Relaxed structures from a DFT study of interstitial Fe in Si2ON2 (Cmc21)

They can include metastable forms and reference structures, such as a clean host or a free molecule. Learned potentials proposed many of the starting structures, and made any amorphous part.

A periodic cell (FeN64O32Si64, charge +1, atomic moments summing to 2.9 μB), relaxed in r2SCAN:
161
Lattice="-8.8846 0 9.712 8.8846 0 9.712 -8.8846 11.0019 0" pbc="T T T"
N -6.383 7.564 0.747
Si -2.869 1.926 2.42
Si -1.569 4.677 2.422
Si -6.014 7.419 2.423
Si -7.314 10.166 2.424
O -4.443 7.096 2.67
O -8.886 9.85 2.684
N -1.94 0.683 3.178
N 1.938 0.683 3.178
N -2.497 3.434 3.177
N -6.943 6.182 3.18
N -6.384 8.93 3.179
Si -1.599 0.822 4.843
Si 1.596 0.821 4.843
Si -2.872 3.591 4.843
Si -1.571 6.335 4.849
Si -6.006 9.072 4.848
Si -6.016 3.579 4.859
Si -7.314 6.329 4.855
O -0.001 1.177 5.115
O -4.44 3.899 5.106
O -8.885 6.658 5.102
O -4.441 9.409 5.101
N -6.379 2.065 5.61
N -2.484 2.082 5.619
N 2.482 2.081 5.619
N -6.942 4.82 5.609
N -1.94 4.82 5.607
N -6.383 7.571 5.61
N -2.498 7.569 5.606
N -10.835 10.322 5.608
N -6.936 10.322 5.608
Fe 0.001 1.769 7.194
Si -6.024 1.916 7.285
Si -2.897 1.939 7.284
Si 2.896 1.939 7.284
Si -7.312 4.676 7.282
Si -1.58 4.667 7.277
Si 1.579 4.667 7.277
Si -11.771 7.42 7.28
Si -6 7.42 7.28
Si -2.857 7.423 7.28
Si -10.464 10.158 7.275
Si -7.307 10.158 7.276
Si -1.57 10.172 7.281
O -4.446 1.565 7.538
O 4.444 1.565 7.537
O -0.001 4.19 7.495
O -8.886 4.357 7.531
O -4.428 7.091 7.532
O -8.886 9.846 7.512
N -6.948 0.679 8.04
N -1.859 0.732 8.015
N 1.857 0.731 8.016
N -6.382 3.432 8.035
N -2.529 3.446 8.039
N 2.527 3.445 8.04
N -10.835 6.188 8.037
N -6.936 6.188 8.036
N -1.903 6.181 8.027
N 1.902 6.18 8.027
N -11.404 8.946 8.035
N -6.367 8.946 8.035
N -2.495 8.93 8.038
Si -7.316 0.825 9.713
Si -1.578 0.835 9.739
Si 1.576 0.835 9.739
Si 7.315 0.825 9.713
Si -11.746 3.581 9.711
Si -6.025 3.58 9.711
Si -2.888 3.59 9.722
Si 2.886 3.59 9.722
Si -10.456 6.334 9.708
Si -7.315 6.333 9.708
Si -1.568 6.328 9.715
Si 1.567 6.328 9.715
Si -14.903 9.078 9.709
Si -11.763 9.079 9.715
Si -6.007 9.078 9.715
Si -2.867 9.078 9.709
O -8.885 6.667 9.95
O -8.885 1.152 9.965
O 0 1.184 9.97
O -4.455 3.911 9.968
O 4.453 3.911 9.968
O -0.001 6.651 9.97
O -13.331 9.41 9.958
O -4.439 9.41 9.958
N -6.387 2.067 10.462
N -2.517 2.07 10.464
N 2.515 2.07 10.464
N 6.386 2.068 10.462
N -10.818 4.822 10.461
N -6.953 4.821 10.461
N -1.944 4.817 10.466
N 1.942 4.817 10.466
N -11.386 7.573 10.463
N -6.384 7.572 10.463
N -2.503 7.564 10.459
N -15.83 10.316 10.467
N -10.827 10.323 10.46
N -6.944 10.322 10.46
N -1.941 10.317 10.467
Si -6.017 1.926 12.132
Si -2.878 1.923 12.147
Si 2.877 1.923 12.147
Si -7.317 4.676 12.134
Si -1.572 4.671 12.143
Si 1.571 4.671 12.143
Si -11.757 7.423 12.137
Si -6.013 7.423 12.137
Si -2.872 7.419 12.135
Si -10.459 10.174 12.143
Si -7.312 10.174 12.143
Si -1.572 10.166 12.136
O -4.449 1.595 12.39
O 4.447 1.596 12.39
O -8.886 4.347 12.39
O -0.001 4.342 12.382
O -4.443 7.096 12.382
O -8.885 9.852 12.374
N -1.944 0.684 12.892
N 1.943 0.684 12.891
N -6.389 3.434 12.89
N -2.504 3.433 12.896
N 2.503 3.433 12.896
N -10.828 6.184 12.891
N -6.942 6.184 12.891
N -1.943 6.182 12.892
N -11.386 8.934 12.891
N -6.385 8.933 12.891
N -2.502 8.93 12.891
Si -1.571 0.828 14.568
Si 1.57 0.828 14.568
Si -6.014 3.59 14.555
Si -2.87 3.579 14.571
Si -7.315 6.334 14.561
Si -1.572 6.329 14.567
Si -11.753 9.082 14.566
Si -6.018 9.082 14.566
Si -2.88 9.072 14.559
O 0 1.158 14.81
O -4.446 3.898 14.818
O -8.885 6.652 14.817
O -4.445 9.409 14.813
N -2.506 2.065 15.322
N -6.946 4.82 15.319
N -1.944 4.82 15.321
N -6.388 7.569 15.317
N -2.503 7.571 15.322
N -10.826 10.319 15.32
N -6.945 10.319 15.321
Si -2.862 1.916 16.997
Si -1.574 4.676 16.994
Si -6.029 7.423 16.991
Si -7.316 10.172 16.994
O -4.458 7.091 17.244
O -8.885 9.842 17.239
N -2.505 3.432 17.747
N -6.391 8.93 17.75
N -1.938 0.679 17.752

A periodic cell (FeN64O32Si64, charge +1, atomic moments summing to 2.9 μB), relaxed in r2SCAN:
161
Lattice="-8.8846 0 9.712 8.8846 0 9.712 -8.8846 11.0019 0" pbc="T T T"
N -6.379 7.565 0.75
Si -2.869 1.927 2.421
Si -1.568 4.677 2.426
Si -6.012 7.419 2.426
Si -7.313 10.168 2.423
O -4.44 7.096 2.674
O -8.884 9.85 2.684
N -1.94 0.683 3.177
N 1.942 0.683 3.177
N -2.499 3.436 3.18
N -6.944 6.184 3.183
N -6.382 8.932 3.179
Si -1.596 0.821 4.843
Si 1.597 0.821 4.843
Si -2.871 3.593 4.847
Si -6.003 9.071 4.848
Si -6.015 3.58 4.858
Si -7.312 6.331 4.857
Si -1.569 6.336 4.852
O 0.001 1.178 5.113
O -4.44 3.9 5.109
O -8.883 6.66 5.106
O -4.437 9.41 5.103
N -6.382 2.068 5.611
N -2.482 2.082 5.618
N 2.483 2.082 5.618
N -6.941 4.821 5.611
N -1.938 4.823 5.609
N -6.377 7.569 5.612
N -2.497 7.572 5.609
N -10.835 10.321 5.605
N -6.933 10.32 5.605
Fe 0.002 1.721 7.204
Si -6.025 1.919 7.286
Si -2.899 1.941 7.283
Si 2.901 1.94 7.283
Si -7.312 4.678 7.284
Si -1.577 4.669 7.279
Si 1.578 4.668 7.279
Si -11.769 7.422 7.284
Si -5.998 7.421 7.284
Si -2.855 7.422 7.283
Si -10.465 10.161 7.272
Si -7.303 10.161 7.273
Si -1.568 10.171 7.282
O -4.448 1.566 7.538
O 4.449 1.566 7.538
O 0 4.203 7.5
O -8.884 4.356 7.534
O -4.427 7.091 7.536
O -8.884 9.861 7.511
N -6.95 0.68 8.038
N -1.864 0.732 8.017
N 1.866 0.731 8.017
N -6.38 3.434 8.035
N -2.53 3.447 8.039
N 2.53 3.446 8.039
N -10.832 6.19 8.038
N -6.935 6.19 8.038
N -1.904 6.181 8.032
N 1.906 6.18 8.032
N -11.398 8.946 8.037
N -6.37 8.946 8.037
N -2.495 8.932 8.038
Si -7.314 0.827 9.712
Si -1.577 0.839 9.739
Si 1.578 0.838 9.739
Si 7.317 0.827 9.712
Si -11.745 3.582 9.712
Si -6.023 3.582 9.712
Si -2.885 3.59 9.722
Si 2.886 3.589 9.721
Si -10.454 6.334 9.709
Si -7.313 6.334 9.71
Si -1.567 6.33 9.718
Si 1.569 6.329 9.718
Si -14.9 9.078 9.71
Si -11.76 9.079 9.716
Si -6.007 9.079 9.716
Si -2.867 9.079 9.711
O -8.883 1.155 9.966
O 0.001 1.192 9.958
O -4.452 3.913 9.968
O 4.454 3.913 9.968
O -8.884 6.668 9.952
O 0.001 6.654 9.977
O -13.328 9.413 9.96
O -4.439 9.413 9.96
N -6.384 2.069 10.463
N -2.515 2.072 10.467
N 2.516 2.072 10.467
N 6.387 2.069 10.463
N -10.817 4.822 10.464
N -6.951 4.822 10.465
N -1.942 4.817 10.467
N 1.943 4.816 10.466
N -11.384 7.573 10.465
N -6.383 7.573 10.465
N -2.504 7.565 10.463
N -15.829 10.317 10.465
N -10.826 10.326 10.459
N -6.942 10.325 10.46
N -1.938 10.318 10.465
Si -6.014 1.927 12.134
Si -2.876 1.925 12.148
Si 2.878 1.924 12.148
Si -7.316 4.677 12.138
Si -1.571 4.674 12.143
Si 1.572 4.674 12.143
Si -11.754 7.425 12.139
Si -6.013 7.425 12.14
Si -2.871 7.419 12.138
Si -10.457 10.175 12.141
Si -7.311 10.174 12.141
Si -1.571 10.168 12.136
O -4.446 1.595 12.393
O 4.448 1.595 12.393
O -8.884 4.347 12.394
O 0 4.341 12.385
O -4.443 7.096 12.386
O -8.884 9.852 12.375
N -1.941 0.684 12.891
N 1.943 0.684 12.891
N -6.384 3.436 12.892
N -2.503 3.435 12.896
N 2.504 3.435 12.895
N -10.824 6.187 12.893
N -6.944 6.186 12.893
N -1.939 6.184 12.895
N -11.384 8.937 12.892
N -6.384 8.937 12.892
N -2.502 8.932 12.891
Si -1.569 0.831 14.567
Si 1.571 0.83 14.567
Si -6.013 3.592 14.559
Si -2.868 3.58 14.571
Si -7.313 6.336 14.565
Si -1.57 6.332 14.569
Si -11.749 9.083 14.568
Si -6.018 9.082 14.568
Si -2.88 9.071 14.56
O 0.001 1.162 14.811
O -4.443 3.9 14.821
O -8.884 6.656 14.819
O -4.446 9.409 14.815
N -2.501 2.068 15.323
N -6.945 4.822 15.321
N -1.942 4.821 15.323
N -6.386 7.571 15.321
N -2.506 7.57 15.324
N -10.821 10.322 15.32
N -6.946 10.321 15.32
Si -2.858 1.919 16.998
Si -1.572 4.678 16.997
Si -6.028 7.421 16.995
Si -7.315 10.171 16.994
O -4.456 7.091 17.248
O -8.884 9.84 17.241
N -1.933 0.68 17.75
N -2.503 3.434 17.747
N -6.387 8.932 17.75

A periodic cell (FeN32O16Si32, charge +1, atomic moments summing to 2.9 μB), relaxed in r2SCAN:
81
Lattice="8.8846 -5.5009 0 -8.8846 -5.5009 0 0 -5.5009 -9.712" pbc="T T T"
Si -2.886 -12.951 -9.695
Si 2.828 -12.959 -9.673
Si -7.333 -10.208 -9.701
Si -1.577 -10.21 -9.698
Si 1.559 -10.195 -9.691
Si 7.301 -10.196 -9.691
Si -2.854 -7.461 -9.671
Si 2.861 -7.448 -9.697
O -0.015 -15.365 -9.459
O -4.455 -12.621 -9.454
O 4.43 -12.618 -9.452
O -0.009 -9.866 -9.456
N -2.521 -14.467 -8.945
N 2.48 -14.469 -8.948
N -6.958 -11.714 -8.949
N -1.952 -11.716 -8.947
N 1.916 -11.712 -8.943
N 6.945 -11.715 -8.943
N -2.505 -8.97 -8.945
N 2.496 -8.962 -8.947
Si -1.593 -11.863 -7.27
Si 1.545 -11.858 -7.263
Si -6.029 -9.106 -7.268
Si -2.882 -9.109 -7.267
Si 2.862 -9.112 -7.27
Si 5.995 -9.114 -7.268
Si -1.571 -6.36 -7.262
Si 1.567 -6.359 -7.272
O -0.023 -12.196 -7.019
O 4.428 -9.46 -7.022
O -4.456 -9.428 -7.036
O -0.002 -6.693 -7.016
N -2.537 -13.096 -6.519
N 2.485 -13.094 -6.521
N -6.958 -10.345 -6.523
N -1.956 -10.348 -6.521
N 1.918 -10.343 -6.521
N 6.937 -10.347 -6.519
N -2.51 -7.596 -6.519
N 2.513 -7.591 -6.521
Si -1.576 -10.196 -4.854
Si 1.549 -4.694 -4.855
Si 1.556 -10.195 -4.848
Si -6.026 -7.441 -4.849
Si -2.882 -7.442 -4.847
Si 2.86 -7.445 -4.847
Si 6.001 -7.446 -4.844
Si -1.583 -4.694 -4.846
O -0.011 -9.861 -4.588
O -4.454 -7.121 -4.592
O -0.015 -4.357 -4.589
O 4.43 -7.098 -4.534
N -1.941 -11.71 -4.099
N 1.926 -11.707 -4.091
N -6.4 -8.958 -4.098
N -2.508 -8.958 -4.095
N 2.494 -8.958 -4.094
N 6.366 -8.958 -4.091
N -1.95 -6.206 -4.088
N 1.913 -6.21 -4.101
Si -2.862 -9.092 -2.431
Si 2.87 -9.127 -2.431
Si -7.328 -6.352 -2.42
Si -1.581 -6.354 -2.417
Si 1.547 -6.351 -2.433
Si 7.313 -6.352 -2.432
Si -2.893 -3.625 -2.426
Si 2.836 -3.589 -2.433
O 4.43 -9.48 -2.162
O 4.429 -4.017 -2.192
O -0.014 -12.204 -2.15
O -0.01 -6.705 -2.148
Fe 4.417 -6.163 -1.769
N -1.979 -10.355 -1.655
N 1.912 -10.332 -1.667
N -6.381 -7.589 -1.668
N -2.527 -7.591 -1.665
N 2.567 -7.559 -1.684
N 6.296 -7.56 -1.681
N 1.952 -4.852 -1.656
N -1.938 -4.834 -1.664

A periodic cell (FeN64O32Si64, charge +1, atomic moments summing to 2.9 μB), relaxed in r2SCAN:
161
Lattice="-8.8846 0 9.712 8.8846 0 9.712 -8.8846 11.0019 0" pbc="T T T"
N -6.378 7.563 0.756
Si -2.866 1.918 2.44
Si -1.561 4.669 2.445
Si -6.012 7.42 2.437
Si -7.311 10.171 2.428
O -4.441 7.088 2.676
O -8.882 9.844 2.674
N -1.939 0.678 3.184
N 1.941 0.682 3.181
N -2.498 3.431 3.186
N -6.946 6.181 3.186
N -6.382 8.932 3.183
Si -11.753 9.085 4.849
Si -1.569 0.831 4.858
Si 1.57 0.826 4.852
Si -6.012 3.578 4.863
Si -2.87 3.578 4.863
Si -7.308 6.33 4.863
Si -1.574 6.331 4.864
Si -6.012 9.08 4.858
O 0.002 1.158 5.105
O -4.441 3.907 5.105
O -8.882 6.658 5.108
O -4.441 9.409 5.104
N -6.384 2.067 5.612
N -2.499 2.067 5.613
N 2.504 2.069 5.61
N -6.949 4.815 5.614
N -1.934 4.815 5.614
N -6.38 7.57 5.611
N -2.502 7.57 5.612
N -10.827 10.32 5.608
N -6.941 10.322 5.611
Si -6.012 1.922 7.286
Si -2.871 1.922 7.286
Si 2.878 1.898 7.275
Si -7.311 4.669 7.289
Si -1.572 4.669 7.289
Si 1.563 4.677 7.268
Si -11.733 7.435 7.27
Si -6.013 7.425 7.285
Si -2.87 7.425 7.285
Si -10.46 10.178 7.281
Si -7.32 10.17 7.281
Si -1.563 10.17 7.281
O -4.442 1.596 7.532
O 4.443 1.559 7.535
O -8.892 4.335 7.545
O 0.009 4.334 7.545
O -4.441 7.1 7.536
O -8.892 9.842 7.532
N -6.937 0.679 8.04
N -1.946 0.679 8.04
N 1.925 0.692 8.036
N -6.386 3.43 8.042
N -2.497 3.43 8.043
N 2.578 3.465 8.02
N -6.947 6.183 8.037
N -1.936 6.183 8.037
N -11.401 8.932 8.034
N -6.386 8.938 8.038
N -2.496 8.938 8.039
N -10.854 6.171 8.051
N 1.971 6.171 8.05
Si -7.306 0.827 9.713
Si -1.577 0.827 9.713
Si 1.562 0.818 9.713
Si 7.325 0.817 9.714
Si -11.724 3.565 9.742
Si -6.012 3.576 9.715
Si -2.871 3.576 9.715
Si 2.841 3.565 9.742
Si -10.451 6.332 9.727
Si -7.307 6.328 9.712
Si -1.576 6.329 9.712
Si 1.568 6.331 9.727
Si -14.896 9.078 9.718
Si -11.755 9.078 9.718
Si -6.012 9.08 9.711
Si -2.871 9.08 9.711
O 4.443 3.908 9.949
O -8.879 1.154 9.961
O -0.004 1.154 9.96
O -4.441 3.903 9.96
O -8.883 6.656 9.951
O 0 6.657 9.951
O -13.326 9.4 9.958
O -4.441 9.41 9.958
N -6.381 2.065 10.471
N -2.501 2.065 10.471
N 2.495 2.059 10.469
N 6.392 2.059 10.47
N -10.815 4.814 10.474
N -6.942 4.817 10.466
N -1.941 4.817 10.466
N 1.931 4.813 10.474
N -11.39 7.564 10.469
N -6.381 7.569 10.464
N -2.502 7.569 10.464
N -15.826 10.315 10.465
N -10.826 10.315 10.465
N -6.944 10.318 10.465
N -1.939 10.318 10.466
Si -6.01 1.918 12.142
Si -2.873 1.919 12.142
Si -7.305 4.671 12.138
Si -1.578 4.671 12.139
Si -11.755 7.419 12.149
Si -6.012 7.425 12.136
Si -2.872 7.424 12.136
Si -10.457 10.171 12.141
Si -7.316 10.17 12.139
Si -1.568 10.17 12.139
Si 2.868 1.918 12.151
Si 1.562 4.669 12.157
O -4.441 1.588 12.395
O 4.443 1.598 12.377
O -8.875 4.341 12.394
O -0.008 4.341 12.394
O -4.442 7.097 12.388
O -8.886 9.844 12.386
N -1.94 0.682 12.893
N 1.94 0.678 12.895
N -6.366 3.437 12.896
N -2.517 3.437 12.896
N 2.5 3.431 12.898
N -10.821 6.181 12.899
N -6.942 6.185 12.889
N -1.942 6.184 12.889
N -11.385 8.932 12.895
N -6.384 8.934 12.892
N -2.499 8.933 12.892
Si -1.569 0.826 14.564
Si 1.571 0.831 14.569
Si -6.014 3.579 14.566
Si -2.869 3.579 14.567
Si -7.321 6.332 14.553
Si -1.562 6.332 14.554
Si -11.756 9.08 14.57
Si -6.014 9.085 14.561
O -0.001 1.159 14.817
O -8.885 6.659 14.82
O -4.441 9.395 14.82
O -4.442 3.928 14.874
N -2.503 2.069 15.323
N -6.953 4.818 15.313
N -1.931 4.819 15.314
N -6.39 7.569 15.317
N -2.493 7.569 15.317
N -10.827 10.323 15.323
N -6.941 10.32 15.32
Si -2.876 1.899 16.988
Si -1.562 4.677 16.981
Si -6.035 7.436 16.981
Si -7.307 10.178 16.993
O -4.442 7.011 17.212
O -8.876 9.842 17.244
Fe -4.449 4.867 17.616
N -1.924 0.692 17.748
N -2.575 3.465 17.732
N -6.366 8.932 17.746

A periodic cell (FeN32O16Si32, charge +2, net moment 4 μB), relaxed in HSE06:
81
Lattice="8.8846 -5.5009 0 -8.8846 -5.5009 0 0 -5.5009 -9.712" pbc="T T T"
O -0.009 -15.11 -9.535
O -0.01 -9.86 -9.468
Fe -0.01 -13.002 -9.395
O -4.487 -12.551 -9.444
O 4.467 -12.55 -9.444
N -2.489 -14.407 -8.96
N 2.47 -14.407 -8.961
N 1.835 -11.75 -9.019
N -7.009 -11.673 -8.969
N -1.855 -11.75 -9.02
N 6.99 -11.673 -8.97
N -2.511 -8.939 -8.967
N 2.49 -8.938 -8.967
Si -1.616 -11.834 -7.272
Si 1.595 -11.835 -7.272
Si -6.009 -9.086 -7.276
Si -2.872 -9.07 -7.288
Si 2.852 -9.07 -7.288
Si 5.989 -9.086 -7.276
Si -1.572 -6.322 -7.276
Si 1.552 -6.322 -7.276
O -0.01 -12.261 -7.229
O -4.441 -9.414 -7.064
O 4.42 -9.415 -7.065
O -0.01 -6.643 -7.02
N -1.932 -10.323 -6.551
N 1.911 -10.324 -6.551
N -2.533 -13.066 -6.536
N 2.512 -13.066 -6.535
N -6.95 -10.313 -6.531
N 6.93 -10.313 -6.531
N -2.502 -7.566 -6.538
N 2.482 -7.566 -6.537
Si -1.58 -10.177 -4.86
Si 1.561 -10.177 -4.86
Si -5.994 -7.417 -4.851
Si -2.859 -7.416 -4.859
Si 2.84 -7.416 -4.859
Si 5.974 -7.417 -4.851
Si -1.572 -4.658 -4.855
Si 1.552 -4.658 -4.855
O -0.01 -9.864 -4.622
O -4.427 -7.077 -4.608
O 4.407 -7.077 -4.607
O -0.009 -4.297 -4.616
N -1.962 -11.685 -4.115
N 1.942 -11.685 -4.114
N -6.374 -8.934 -4.113
N -2.507 -8.935 -4.117
N 2.487 -8.935 -4.117
N 6.354 -8.935 -4.113
N -1.89 -6.194 -4.099
N 1.871 -6.194 -4.099
Si -2.894 -9.094 -2.455
Si 2.874 -9.094 -2.455
Si -7.326 -6.338 -2.446
Si -1.586 -6.335 -2.421
Si 1.566 -6.335 -2.421
Si 7.306 -6.338 -2.446
Si -2.887 -3.577 -2.441
Si 2.867 -3.577 -2.441
O -0.01 -12.147 -2.19
O -4.455 -9.413 -2.172
O 4.434 -9.414 -2.172
O -0.01 -6.705 -1.964
N -1.956 -10.323 -1.687
N 1.936 -10.323 -1.687
N -6.403 -7.574 -1.679
N -2.522 -7.582 -1.68
N 2.502 -7.582 -1.68
N 6.382 -7.574 -1.679
N -1.95 -4.821 -1.688
N 1.931 -4.821 -1.688
Si -2.953 -7.428 -0.03
Si 2.934 -7.427 -0.03
Si -7.295 -4.669 -0.028
Si 7.276 -4.67 -0.028
Si -1.58 -4.644 -0.029
Si 1.56 -4.644 -0.029
Si -2.847 -1.913 -0.009
Si 2.827 -1.913 -0.009

A periodic cell (FeN32O16Si32, charge +1, net moment 3 μB), relaxed in HSE06:
81
Lattice="8.8846 -5.5009 0 -8.8846 -5.5009 0 0 -5.5009 -9.712" pbc="T T T"
O -0.009 -15.26 -9.521
O -4.456 -12.578 -9.458
O 4.437 -12.576 -9.458
O -0.01 -9.802 -9.466
Fe -0.011 -13.084 -9.165
N -2.485 -14.42 -8.963
N 2.466 -14.42 -8.964
N -6.968 -11.685 -8.972
N -1.88 -11.714 -8.993
N 1.859 -11.715 -8.992
N 6.949 -11.685 -8.972
N -2.523 -8.94 -8.97
N 2.503 -8.941 -8.97
Si -1.607 -11.819 -7.27
Si 1.587 -11.819 -7.27
Si -6.023 -9.081 -7.287
Si -2.886 -9.069 -7.293
Si 2.866 -9.069 -7.293
Si 6.003 -9.08 -7.287
Si -1.578 -6.325 -7.289
Si 1.558 -6.325 -7.289
O -0.01 -12.165 -7.066
O -4.455 -9.405 -7.059
O 4.435 -9.405 -7.059
O -0.01 -6.646 -7.046
N -2.52 -13.065 -6.538
N 2.5 -13.066 -6.538
N -6.954 -10.315 -6.538
N -1.959 -10.313 -6.54
N 1.939 -10.314 -6.541
N 6.934 -10.315 -6.538
N -2.508 -7.564 -6.543
N 2.488 -7.564 -6.543
Si -1.583 -10.168 -4.862
Si 1.564 -10.169 -4.862
Si -6.01 -7.418 -4.858
Si -2.872 -7.416 -4.866
Si 2.853 -7.416 -4.866
Si 5.991 -7.418 -4.858
Si -1.576 -4.664 -4.863
Si 1.556 -4.664 -4.863
O -0.009 -9.852 -4.631
O -4.442 -7.087 -4.617
O 4.422 -7.087 -4.617
O -0.01 -4.322 -4.623
N -1.958 -11.68 -4.115
N 1.938 -11.681 -4.115
N -6.39 -8.93 -4.113
N -2.51 -8.929 -4.115
N 2.49 -8.929 -4.116
N 6.37 -8.93 -4.113
N -1.927 -6.183 -4.112
N 1.907 -6.184 -4.112
Si -2.896 -9.084 -2.451
Si 2.876 -9.084 -2.451
Si -7.322 -6.332 -2.444
Si -1.58 -6.336 -2.438
Si 1.56 -6.336 -2.438
Si 7.302 -6.332 -2.444
Si -2.877 -3.582 -2.44
Si 2.857 -3.582 -2.441
O -0.01 -12.14 -2.192
O -4.46 -9.416 -2.189
O 4.44 -9.416 -2.188
O -0.01 -6.693 -2.114
N -1.966 -10.322 -1.689
N 1.947 -10.322 -1.689
N -6.398 -7.573 -1.684
N -2.531 -7.57 -1.694
N 2.51 -7.57 -1.694
N 6.378 -7.572 -1.684
N -1.941 -4.822 -1.687
N 1.921 -4.822 -1.687
Si -2.9 -7.423 -0.026
Si 2.881 -7.423 -0.026
Si -7.301 -4.684 -0.027
Si 7.282 -4.683 -0.027
Si -1.571 -4.649 -0.022
Si 1.551 -4.649 -0.022
Si -2.878 -1.922 -0.015
Si 2.858 -1.923 -0.015

A periodic cell (FeN32O16Si32, net moment 2 μB), relaxed in HSE06:
81
Lattice="8.8846 -5.5009 0 -8.8846 -5.5009 0 0 -5.5009 -9.712" pbc="T T T"
Si -2.89 -12.935 -9.701
Si 2.894 -12.934 -9.7
Si -7.305 -10.194 -9.709
Si 7.309 -10.194 -9.709
Si -2.851 -7.472 -9.701
Si 2.856 -7.471 -9.701
O 0.002 -15.325 -9.483
O -4.451 -12.608 -9.454
O 4.457 -12.611 -9.451
O 0.003 -9.275 -9.482
N -2.494 -14.446 -8.951
N 2.498 -14.446 -8.951
N -6.943 -11.704 -8.955
N 6.948 -11.705 -8.956
N -2.505 -9 -8.982
N 2.512 -8.999 -8.983
N -1.888 -11.72 -8.947
N 1.892 -11.719 -8.947
Si -6 -9.102 -7.28
Si -2.86 -9.109 -7.315
Si 2.865 -9.108 -7.315
Si 6.005 -9.102 -7.28
Si -1.568 -6.349 -7.283
Si 1.573 -6.349 -7.283
Si -1.579 -11.851 -7.249
Si 1.583 -11.85 -7.249
O 0.002 -12.188 -7.026
O -4.432 -9.418 -7.043
O 4.437 -9.418 -7.041
O 0.002 -6.644 -7.025
N -2.499 -13.096 -6.519
N 2.504 -13.095 -6.519
N -6.922 -10.342 -6.528
N -1.952 -10.344 -6.52
N 1.956 -10.343 -6.521
N 6.926 -10.343 -6.528
N -2.48 -7.603 -6.538
N 2.486 -7.603 -6.538
Si -2.859 -7.445 -4.869
Si 2.864 -7.444 -4.868
Si -1.573 -4.685 -4.859
Si 1.578 -4.685 -4.86
Si -1.574 -10.19 -4.849
Si 1.579 -10.19 -4.849
Si -6.001 -7.44 -4.848
Si 6.006 -7.44 -4.848
O 0.002 -9.887 -4.62
O -4.429 -7.122 -4.622
O 4.434 -7.122 -4.622
O 0.003 -4.368 -4.63
N -1.964 -11.693 -4.095
N 1.969 -11.693 -4.094
N -6.387 -8.943 -4.103
N -2.478 -8.939 -4.09
N 2.483 -8.939 -4.091
N 6.392 -8.944 -4.102
N -1.951 -6.195 -4.107
N 1.956 -6.195 -4.107
Si -2.867 -9.088 -2.422
Si 2.872 -9.088 -2.422
Si -7.306 -6.341 -2.424
Si -1.581 -6.327 -2.437
Si 1.586 -6.327 -2.437
Si 7.311 -6.341 -2.425
Si -2.864 -3.585 -2.428
Si 2.869 -3.584 -2.428
O 0.002 -12.146 -2.203
O -4.44 -9.399 -2.19
O 4.444 -9.4 -2.19
O 0.002 -6.751 -2.232
N -1.952 -10.334 -1.666
N 1.956 -10.333 -1.667
N -6.391 -7.582 -1.668
N -2.483 -7.577 -1.657
N 2.488 -7.577 -1.656
N 6.395 -7.582 -1.668
N -1.916 -4.815 -1.7
N 1.922 -4.815 -1.701
Fe 0.002 -6.746 -0.051
Si -1.38 -4.66 -0.047
Si 1.387 -4.659 -0.048

A periodic cell (FeN32O16Si32, charge -1, net moment 1 μB), relaxed in HSE06:
81
Lattice="8.8846 -5.5009 0 -8.8846 -5.5009 0 0 -5.5009 -9.712" pbc="T T T"
Si -2.887 -12.961 -9.699
Si 2.892 -12.961 -9.699
Si -7.305 -10.209 -9.707
Si 7.309 -10.209 -9.707
Si -2.835 -7.477 -9.699
Si 2.84 -7.477 -9.699
O 0.002 -15.364 -9.481
O -4.467 -12.681 -9.445
O 4.472 -12.682 -9.442
Fe 0.002 -11.658 -9.235
N -2.515 -14.493 -8.954
N 2.519 -14.492 -8.955
N -2.399 -8.967 -8.954
N 2.405 -8.967 -8.954
N -1.954 -11.773 -8.937
N 1.959 -11.771 -8.937
N -6.939 -11.71 -8.947
N 6.944 -11.71 -8.948
Si -1.615 -11.869 -7.277
Si 1.62 -11.868 -7.277
Si -5.983 -9.121 -7.286
Si -2.823 -9.128 -7.314
Si 2.828 -9.127 -7.314
Si 5.988 -9.122 -7.286
Si -1.573 -6.359 -7.279
Si 1.578 -6.359 -7.279
O 0.002 -12.228 -7.09
O -4.405 -9.428 -7.073
O 4.41 -9.428 -7.072
O 0.002 -6.642 -7.024
N -2.509 -13.121 -6.509
N 2.514 -13.121 -6.509
N -6.897 -10.363 -6.516
N -1.95 -10.371 -6.504
N 1.954 -10.37 -6.504
N 6.902 -10.363 -6.515
N -2.462 -7.622 -6.521
N 2.467 -7.622 -6.521
Si -2.841 -7.462 -4.852
Si 2.847 -7.462 -4.852
Si -1.575 -10.218 -4.841
Si 1.58 -10.218 -4.841
Si -5.989 -7.465 -4.846
Si 5.994 -7.465 -4.846
Si -1.577 -4.707 -4.848
Si 1.582 -4.707 -4.848
O 0.003 -9.921 -4.607
O -4.416 -7.145 -4.617
O 4.421 -7.146 -4.617
O 0.003 -4.381 -4.648
N -1.98 -11.717 -4.092
N 1.985 -11.717 -4.091
N -6.38 -8.963 -4.101
N -2.472 -8.963 -4.085
N 2.476 -8.963 -4.086
N 6.385 -8.964 -4.1
N -1.938 -6.215 -4.086
N 1.943 -6.215 -4.086
Si -2.867 -9.103 -2.417
Si 2.872 -9.103 -2.418
Si -7.3 -6.358 -2.424
Si 7.305 -6.358 -2.425
Si -1.572 -6.339 -2.397
Si 1.578 -6.339 -2.397
Si -2.864 -3.61 -2.423
Si 2.869 -3.61 -2.423
O 0.002 -12.119 -2.25
O -4.439 -9.43 -2.2
O 4.443 -9.43 -2.2
O 0.003 -6.725 -2.175
N -1.956 -10.353 -1.664
N 1.96 -10.352 -1.664
N -6.378 -7.594 -1.673
N -2.502 -7.597 -1.663
N 2.508 -7.596 -1.662
N 6.382 -7.594 -1.673
N -1.922 -4.822 -1.698
N 1.927 -4.823 -1.698
O 0.003 -3.296 -0.415
Si -1.199 -4.438 -0.123
Si 1.205 -4.439 -0.123
